Relaxed structures: Cs2PbSnBr6

In Cs2PbSnBr6, every Br atom was replaced by Cl or I. Each began in the structure of Cs2PbSnBr6, and the atoms and the lattice relaxed within its symmetry.

Cs2PbSnCl6 (P4/mmm), held on the lattice of Cs2PbSnBr6, relaxed in PBE (VASP):
{"group": "P4/mmm", "cell": {"a": 5.963, "c": 11.917}, "sites": [["Cl", "2e", 0, 0.5, 0.5], ["Cl", "2f", 0, 0.5, 0], ["Cl", "2h", 0.5, 0.5, 0.2548], ["Cs", "2g", 0, 0, 0.2575], ["Pb", "1c", 0.5, 0.5, 0], ["Sn", "1d", 0.5, 0.5, 0.5]]}
